Trigonal Ho2Co6Zn9Ge2 from first principles

The starting structure is that of Nd2Zn15Ge2 (R-3m), with Nd replaced by Ho, and the Zn on one of its sites replaced by Co.

Method
VASP relaxed the atoms and the lattice in PBE, with PBE PAW potentials (Co, Zn, Ge_d, Ho_3), a 520 eV cutoff, Gaussian smearing of 0.1 eV and 4×4×4 k-points along the computed cell's own vectors. The spins are collinear and spin–orbit coupling is left out, so no moment has an orbital part. An atom's moment is the part within a sphere round it, so the atoms' moments needn't add up to the cell's. In a test, such moments on V to Ni lay typically 0.2 to 0.4 μB from measured ordered moments. In a test, a search of spin orders like the one below ended with antiparallel spins for three in four known antiferromagnets, and with parallel ones for seven in eight ferromagnets.

Computing times, on virtual CPUs of a shared Intel Xeon server
Method | k-points | Work | Runs | Total CPU time
PBE (VASP) | 4×4×4 | 1 cell of 19 atoms, relaxed | 5 | 7.6 h
A total includes any relaxation, mostly from another method's geometry, and further runs for band edges, spin states, other properties or references, whose cells and meshes can differ.

The 4f electrons of Ho are frozen in the core, as in Ho³⁺, so no computed moment includes theirs. By Hund's rules the free ion has 10 μB, from spin and orbit together, and a crystal's field can lower that. The PBE formation energy is against the pure elements, each relaxed by the same method, and has no fitted corrections. In a test on known compounds, such values lay typically 0.05 eV per atom from measured enthalpies, and over 0.18 in one case of ten. It doesn't show whether the crystal is stable against other compounds.

Results
Net spin moment of the 19-atom cell, without the 4f electrons of Ho: PBE gives 7.51 μB
Formation energy: PBE gives −0.187 eV/atom
Volume: PBE gives 14.82 Å³ per atom

In PBE the state given has parallel spins, and no gap or one of under 0.1 eV. Its spins started with sizes of 2.5 μB on Co. The crystal was first relaxed from a start with parallel spins, and two other patterns of signs were then tried at that geometry. The first state is the one given. The nearest other had antiparallel spins that don't cancel, with a net moment of 1.78 μB for this cell, and lay 43 meV per atom of Co above it. An order that wasn't tried may lie lower. The relaxation kept the symmetry of the atoms and their starting spins. Any distortions of under 0.02 Å were then averaged out.

Structure
The crystal is trigonal (R-3m). Its 19-atom cell in extended XYZ format, in Å:
19
Lattice="4.3851 2.5318 4.2269 -4.3851 2.5318 4.2269 0 -5.0635 4.2269" pbc="T T T"
Co 0 2.416 6.343
Co 2.092 -1.208 6.343
Co -2.092 -1.208 6.343
Co 2.092 1.208 6.337
Co 0 -2.416 6.337
Co -2.092 1.208 6.337
Zn -2.193 1.266 2.113
Zn 2.193 1.266 2.113
Zn 0 -2.532 2.113
Zn 1.438 -2.572 4.227
Zn -2.947 0.04 4.227
Zn 1.508 2.532 4.227
Zn 2.947 0.04 4.227
Zn -1.438 -2.572 4.227
Zn -1.508 2.532 4.227
Ge 0 0 1.313
Ge 0 0 11.367
Ho 0 0 4.544
Ho 0 0 8.137

Spin moments in μB, without the 4f electrons of Ho, in the same order of atoms:
PBE: 1.29 1.29 1.29 1.29 1.29 1.29 −0.01 −0.01 −0.01 0.00 0.00 0.00 0.00 0.00 0.00 0.00 0.00 −0.06 −0.06